Relaxed structures: Ba3Ti2PbO9

One point defect at a time was put into Ba3Ti2PbO9: O vacancy (next to 2 Ti); Ba vacancy (site 2 of 2); Pb interstitial. The perfect cell has 30 atoms. Its lattice was held, and the atoms relaxed.

Ba3Ti2PbO9 (P-3m1), relaxed in r2SCAN:
{"group": "P-3m1", "cell": {"a": 5.774, "c": 7.09}, "sites": [["Ba", "1a", 0, 0, 0], ["Ba", "2d", "1/3", "2/3", 0.3294], ["O", "3e", 0, 0.5, 0], ["O", "6i", 0.1745, 0.349, 0.6787], ["Pb", "1b", 0, 0, 0.5], ["Ti", "2d", "1/3", "2/3", 0.8411]]}

Ba3Ti2PbO9 (P-3m1), relaxed in r2SCAN+rVV10:
{"group": "P-3m1", "cell": {"a": 5.756, "c": 7.067}, "sites": [["Ba", "1a", 0, 0, 0], ["Ba", "2d", "1/3", "2/3", 0.67], ["O", "3e", 0, 0.5, 0], ["O", "6i", 0.1745, 0.349, 0.3214], ["Pb", "1b", 0, 0, 0.5], ["Ti", "2d", "1/3", "2/3", 0.1586]]}

A neutral O vacancy (next to 2 Ti) in Ba3Ti2PbO9 (P-3m1), 30-atom cell, relaxed in r2SCAN:
29
Lattice="5.7744 0 0 -2.8872 5.0008 0 0 0 14.1801" pbc="T T T"
O 1.239 2.417 0.123
O 4.199 2.48 0.099
O -0.223 4.949 0.123
Ti 2.892 1.725 1.079
O 3.833 0.771 2.375
O 2.536 3.017 2.375
Ba -0.029 3.373 2.412
Pb 0.075 0.098 3.481
Ba 2.963 1.766 4.87
O 0.029 1.862 4.949
O -1.308 4.178 4.949
O 1.471 4.238 4.89
Ti 0.092 3.443 5.933
Ba 0.049 0.084 7.143
O 2.921 0.094 7.193
O -1.457 2.548 7.24
O 1.494 2.565 7.193
Ti 2.914 1.738 8.222
Ba -0.012 3.382 9.42
O 1.486 0.913 9.474
O 4.215 0.905 9.515
O 2.843 3.281 9.515
Pb -0.023 0.042 10.666
Ba 2.826 1.687 11.8
O -0.103 1.745 12.01
O -1.475 4.122 12.01
O 1.313 4.148 12.058
Ti -0.04 3.366 13.07
Ba 2.787 4.998 14.171

A neutral O vacancy (next to 2 Ti) in Ba3Ti2PbO9 (P-3m1), 30-atom cell, relaxed in PBEsol:
29
Lattice="5.7445 0 0 -2.8722 4.9749 0 0 0 14.1133" pbc="T T T"
O 1.225 2.397 0.137
O 4.175 2.466 0.101
O -0.231 4.92 0.137
Ti 2.87 1.712 1.081
O 3.806 0.759 2.38
O 2.513 2.999 2.38
Ba -0.017 3.362 2.403
Pb 0.092 0.108 3.442
Ba 2.962 1.765 4.843
O 0.029 1.847 4.92
O -1.306 4.159 4.92
O 1.47 4.22 4.869
Ti 0.104 3.432 5.9
Ba 0.057 0.088 7.092
O 2.905 0.088 7.153
O -1.445 2.538 7.203
O 1.481 2.554 7.153
Ti 2.901 1.73 8.178
O 1.477 0.908 9.418
Ba -0.011 3.365 9.358
O 4.178 0.899 9.47
O 2.82 3.252 9.47
Pb 5.719 0.04 10.616
Ba 2.813 1.679 11.738
O -0.105 1.736 11.964
O -1.469 4.099 11.964
O 1.311 4.129 12.015
Ti -0.043 3.347 13.02
Ba 5.649 0 14.099

A neutral O vacancy (next to 2 Ti) in Ba3Ti2PbO9 (P-3m1), 30-atom cell, relaxed in r2SCAN+rVV10:
29
Lattice="5.7563 0 0 -2.8782 4.9851 0 0 0 14.1334" pbc="T T T"
Ba 2.773 4.979 -0.001
O 1.235 2.408 0.125
O 4.187 2.473 0.096
O -0.223 4.934 0.125
Ti 2.88 1.718 1.079
O 3.827 0.768 2.371
O 2.531 3.013 2.371
Ba -0.033 3.359 2.418
Pb 0.086 0.105 3.461
Ba 2.954 1.761 4.851
O 0.028 1.852 4.927
O -1.308 4.166 4.927
O 1.468 4.226 4.866
Ti 0.094 3.433 5.918
Ba 0.049 0.083 7.114
O 2.912 0.091 7.166
O -1.447 2.543 7.212
O 1.487 2.559 7.166
Ti 2.905 1.732 8.197
O 1.481 0.91 9.44
Ba -0.014 3.371 9.395
O 4.201 0.903 9.482
O 2.834 3.27 9.482
Pb 5.732 0.041 10.633
Ba 2.814 1.68 11.766
O -0.102 1.739 11.969
O -1.471 4.11 11.969
O 1.31 4.135 12.016
Ti -0.043 3.354 13.032

A neutral Ba vacancy (site 2 of 2) in Ba3Ti2PbO9 (P-3m1), 30-atom cell, spin-polarized, relaxed in r2SCAN:
29
Lattice="5.7744 0 0 -2.8872 5.0008 0 0 0 14.1801" pbc="T T T"
Ba 0 0 0.056
Ti 2.887 1.667 1.217
O 1.521 0.878 2.258
O 4.254 0.878 2.257
O 2.887 3.245 2.258
Pb 0 0 3.492
Ba 2.887 1.667 4.671
O 0 1.701 4.866
O -1.414 4.15 4.866
O 1.414 4.15 4.866
Ti 0 3.334 5.8
Ba 0 0 7.107
O 2.887 0.022 7.098
O 1.463 2.489 7.098
O 4.312 2.49 7.098
Ti 2.887 1.667 8.16
O 1.51 0.872 9.38
O 4.264 0.872 9.38
Ba 0 3.334 9.416
O 2.887 3.257 9.38
Pb 0 0 10.652
Ba 2.887 1.667 11.814
O 0 1.75 11.912
O -1.371 4.126 11.911
O 1.372 4.126 11.912
Ti 0 3.334 13.204
O 2.887 0.015 14.139
O 1.456 2.493 14.14
O 4.318 2.493 14.139

A neutral Ba vacancy (site 2 of 2) in Ba3Ti2PbO9 (P-3m1), 30-atom cell, spin-polarized, relaxed in r2SCAN+rVV10:
29
Lattice="5.7563 0 0 -2.8782 4.9851 0 0 0 14.1334" pbc="T T T"
Ba 0 0 0.053
Ti 2.877 1.662 1.191
O 1.516 0.875 2.251
O 4.241 0.875 2.25
O 2.879 3.235 2.251
Pb 0 0 3.485
Ba 2.878 1.662 4.653
O 0 1.695 4.85
O -1.411 4.138 4.85
O 1.411 4.138 4.85
Ti 0 3.324 5.791
Ba 0 0 7.085
O 2.878 0.018 7.075
O 1.455 2.484 7.075
O 4.302 2.484 7.075
Ti 2.878 1.662 8.135
O 1.506 0.869 9.351
O 4.25 0.869 9.351
O 2.878 3.246 9.351
Ba 0 3.323 9.389
Pb 0 0 10.619
Ba 2.878 1.662 11.769
O 0 1.745 11.875
O -1.367 4.112 11.875
O 1.367 4.112 11.875
Ti 0 3.324 13.147
O 2.878 0.019 14.096
O 1.456 2.483 14.096
O 4.301 2.483 14.096

A neutral Pb interstitial in Ba3Ti2PbO9 (P-3m1), 30-atom cell, relaxed in r2SCAN:
31
Lattice="5.7744 0 0 -2.8872 5.0008 0 0 0 14.1801" pbc="T T T"
Ti 2.909 1.68 0.684
O 4.523 0.988 1.648
O 3.117 3.423 1.648
Ba 0.543 3.647 2.114
O 2.025 1.169 2.52
Pb 3.866 2.232 3.224
Pb 0.158 0.091 3.717
O 1.165 4.007 4.991
O -0.133 1.63 5.304
O -1.542 4.071 5.304
Ba 2.504 1.446 5.542
Ti -0.091 3.282 6.139
Ba 2.701 4.894 7.318
O 4.143 2.392 7.416
O 1.325 2.484 7.412
O -0.074 4.906 7.412
Ti 2.804 1.619 8.469
O 1.355 0.783 9.462
Ba -0.109 3.271 9.493
O 4.108 0.795 9.6
O 2.743 3.16 9.6
Pb 2.805 4.953 10.681
Ba 2.785 1.608 11.725
O 0.048 1.772 11.794
O -1.329 4.157 11.794
O 1.381 4.131 11.987
Ti -0.072 3.292 12.893
O 4.198 2.424 13.748
Ba 0.056 0.033 13.958
O 1.311 2.413 14.111
O -0.142 4.929 14.111

A neutral Pb interstitial in Ba3Ti2PbO9 (P-3m1), 30-atom cell, relaxed in PBEsol:
31
Lattice="5.7445 0 0 -2.8722 4.9749 0 0 0 14.1133" pbc="T T T"
Ti 2.892 1.67 0.698
O 4.52 0.983 1.637
O 3.111 3.423 1.637
Ba 0.564 3.642 2.106
O 2.032 1.173 2.526
Pb 3.881 2.241 3.233
Pb 0.17 0.098 3.667
O 1.149 3.98 4.936
O -0.147 1.607 5.288
O -1.554 4.044 5.288
Ba 2.476 1.429 5.507
Ti -0.092 3.264 6.107
Ba 2.678 4.863 7.275
O 4.124 2.381 7.38
O 1.317 2.478 7.368
O -0.067 4.876 7.368
Ti 2.784 1.607 8.422
O 1.333 0.769 9.386
Ba -0.114 3.251 9.442
O 4.064 0.782 9.562
O 2.709 3.129 9.562
Pb 2.786 4.925 10.631
Ba 2.766 1.597 11.672
O 0.067 1.772 11.733
O -1.304 4.147 11.733
O 1.384 4.116 11.961
Ti -0.072 3.275 12.844
O 4.168 2.407 13.676
Ba 0.061 0.035 13.885
O 1.294 2.395 14.064
O -0.151 4.898 14.064

A neutral Pb interstitial in Ba3Ti2PbO9 (P-3m1), 30-atom cell, relaxed in r2SCAN+rVV10:
31
Lattice="5.7563 0 0 -2.8782 4.9851 0 0 0 14.1334" pbc="T T T"
Ti 2.899 1.674 0.692
O 4.518 0.989 1.645
O 3.116 3.419 1.645
Ba 0.542 3.636 2.114
O 2.022 1.168 2.514
Pb 3.865 2.232 3.225
Pb 0.154 0.089 3.696
O 1.156 3.991 4.959
O -0.141 1.618 5.286
O -1.547 4.054 5.286
Ba 2.488 1.436 5.516
Ti -0.097 3.267 6.122
Ba 2.691 4.877 7.293
O 4.135 2.388 7.386
O 1.318 2.477 7.385
O -0.073 4.888 7.385
Ti 2.794 1.613 8.438
O 1.353 0.781 9.427
Ba -0.108 3.261 9.466
O 4.096 0.793 9.565
O 2.735 3.151 9.565
Pb 2.797 4.938 10.645
Ba 2.779 1.604 11.689
O 0.049 1.766 11.754
O -1.325 4.145 11.754
O 1.376 4.118 11.946
Ti -0.072 3.282 12.858
O 4.188 2.418 13.706
Ba 0.054 0.031 13.909
O 1.307 2.408 14.068
O -0.139 4.913 14.068
